Ti2TaNbRu4 (P4/mmm)

The starting structure is that of TiTaRu2 (Fm-3m), with 1/2 of the Ta replaced by Nb in one ordered arrangement.

Structure relaxed by PBEsol in a DFT program. Relaxed separately: the machine-learned potential PET-OMat-S.

Computing times, on virtual CPUs of a shared Intel Xeon (Granite Rapids) server
Method | k-points | One run
PBEsol | 8×8×6 | 83 s on 1 CPU
PET-OMat-S | n/a | under 1 s on 1 CPU
One run is the wall time to compute the 8-atom cell from scratch, at fixed geometry with those k-points, plus any analysis of its bands, orbitals and charges, which differs between methods.

The density of states is a broadened average over interpolated bands, and can be 20% or more from the value at the Fermi level itself. The orbitals' densities at the program's own Fermi level add up to more than the PBEsol density of states. Two such values in three are over 10% too low, and some by half.

The crystal is tetragonal (P4/mmm). Its primitive cell in extended XYZ format, in Å:
8
Lattice="-4.3752 0 0 0 -4.3752 0 0 0 6.197" pbc="T T T"
Ti 0 0 3.099
Ti -2.188 -2.188 0
Nb 0 0 0
Ru 0 -2.188 4.637
Ru 0 -2.188 1.56
Ru -2.188 0 1.56
Ru -2.188 0 4.637
Ta -2.188 -2.188 3.099

Property | Method and value
Formation energy (eV/atom) | PBEsol gives −0.497, PET-OMat-S gives −0.494
Volume per atom (Å³) | PBEsol gives 14.83, PET-OMat-S gives 15.34
Bulk modulus (GPa) | PBEsol gives 250, PET-OMat-S gives 220
Density of states at E_F (states/eV per atom) | PBEsol gives 0.82
Shear modulus (GPa) | PBEsol gives 76, PET-OMat-S gives 71
Highest phonon at Γ (cm⁻¹) | PBEsol gives 250, PET-OMat-S gives 259

It has no band gap in PBEsol, and the states at the Fermi level are mainly Ru d and Ti d.

At 0 K, PBEsol finds no imaginary vibration at the zone centre.